Relaxed structures: SrHgO2

In SrHgO2, one Hg atom in 7 was replaced by Ag, In or Bi. All runs used one cell of 28 atoms, in which the atoms and the lattice relaxed.

SrHgO2 (R-3m), relaxed in r2SCAN (VASP):
{"group": "R-3m", "cell": {"a": 3.84, "c": 19.176}, "sites": [["Hg", "3b", 0, 0, 0.5], ["O", "6c", 0, 0, 0.3966], ["Sr", "3a", 0, 0, 0]]}

Ag substituting for Hg in SrHgO2 (R-3m), 1 in 7, spin-polarized, relaxed in r2SCAN (VASP):
{"group": "R-3", "cell": {"a": 10.152, "c": 19.12}, "sites": [["Ag", "3b", 0, 0, 0.5], ["Hg", "18f", 0.0482, 0.2399, 0.1668], ["O", "6c", 0, 0, 0.3981], ["O", "18f", 0.0462, 0.2381, 0.063], ["O", "18f", 0.0482, 0.2383, 0.2705], ["Sr", "3a", 0, 0, 0], ["Sr", "18f", 0.0479, 0.2379, 0.6661]]}

Ag substituting for Hg in SrHgO2 (R-3m), 1 in 7, spin-polarized, relaxed in PBEsol (VASP):
{"group": "R-3", "cell": {"a": 10.107, "c": 18.949}, "sites": [["Ag", "3b", 0, 0, 0.5], ["Hg", "18f", 0.048, 0.24, 0.1667], ["O", "6c", 0, 0, 0.3977], ["O", "18f", 0.0456, 0.238, 0.0624], ["O", "18f", 0.0482, 0.2383, 0.2709], ["Sr", "3a", 0, 0, 0], ["Sr", "18f", 0.0479, 0.2374, 0.6658]]}

In substituting for Hg in SrHgO2 (R-3m), 1 in 7, spin-polarized, relaxed in r2SCAN (VASP):
{"group": "R-3", "cell": {"a": 10.151, "c": 19.26}, "sites": [["Hg", "18f", 0.0505, 0.8088, 0.6664], ["In", "3a", 0, 0, 0], ["O", "6c", 0, 0, 0.1048], ["O", "18f", 0.0482, 0.808, 0.7695], ["O", "18f", 0.0496, 0.8108, 0.5632], ["Sr", "3b", 0, 0, 0.5], ["Sr", "18f", 0.0477, 0.809, 0.1684]]}

In substituting for Hg in SrHgO2 (R-3m), 1 in 7, spin-polarized, relaxed in PBEsol (VASP):
{"group": "R-3", "cell": {"a": 10.102, "c": 19.106}, "sites": [["Hg", "18f", 0.0517, 0.8084, 0.6663], ["In", "3a", 0, 0, 0], ["O", "6c", 0, 0, 0.1051], ["O", "18f", 0.0485, 0.8079, 0.7699], ["O", "18f", 0.05, 0.8109, 0.5627], ["Sr", "3b", 0, 0, 0.5], ["Sr", "18f", 0.0477, 0.8089, 0.1686]]}

Bi substituting for Hg in SrHgO2 (R-3m), 1 in 7, spin-polarized, relaxed in r2SCAN (VASP):
28
Lattice="-1.863 5.5461 -6.3093 -5.8293 1.1314 6.4006 3.8111 4.4992 6.3376" pbc="T T T"
O 0.112 4.605 -1.374
O -1.937 7.837 -1.157
O -3.88 4.505 -1.104
Sr 0.018 0.039 0.048
Sr 0.029 6.722 -0.028
Sr -1.944 3.372 0.059
Sr -3.837 6.726 0.115
O 0.012 2.298 1.18
O -1.863 5.581 1.216
O 0.039 8.919 1.245
O -5.705 5.731 1.468
Hg -3.854 2.243 3.225
Hg -0.03 2.289 3.168
Bi -6.244 4.806 3.246
Hg 1.809 5.413 3.176
Hg -1.903 5.614 3.199
Hg -0.015 8.969 3.238
Hg -3.842 8.988 3.267
O -3.903 2.255 5.217
O -1.941 5.646 5.182
O 1.873 5.598 5.163
O -3.852 9.01 5.255
Sr -3.878 4.511 6.353
Sr -0.03 4.499 6.394
Sr -1.943 7.83 6.362
O -1.962 3.425 7.593
O -3.9 6.686 7.589
O 0.003 6.737 7.568

Bi substituting for Hg in SrHgO2 (R-3m), 1 in 7, spin-polarized, relaxed in PBEsol (VASP):
28
Lattice="-1.8549 5.5148 -6.2656 -5.7957 1.1261 6.3547 3.7928 4.4756 6.2959" pbc="T T T"
O 0.098 4.563 -1.344
O -3.848 4.48 -1.092
O -1.925 7.797 -1.136
Sr 0.019 0.038 0.045
Sr 0.028 6.683 -0.026
Sr -1.933 3.354 0.068
Sr -3.819 6.688 0.109
O 0.013 2.282 1.173
O -1.856 5.555 1.203
O 0.047 8.868 1.227
O -5.682 5.675 1.433
Hg -3.854 2.255 3.201
Hg -0.029 2.284 3.153
Bi -6.215 4.76 3.222
Hg 1.805 5.399 3.156
Hg -1.886 5.581 3.179
Hg -3.82 8.946 3.24
Hg 0.021 8.914 3.215
O 1.867 5.574 5.137
O -3.882 2.25 5.188
O -1.927 5.611 5.154
O -3.834 8.961 5.219
Sr -3.857 4.488 6.314
Sr -1.929 7.791 6.306
Sr -0.025 4.476 6.357
O -1.952 3.405 7.53
O -3.874 6.658 7.529
O -0.003 6.705 7.509
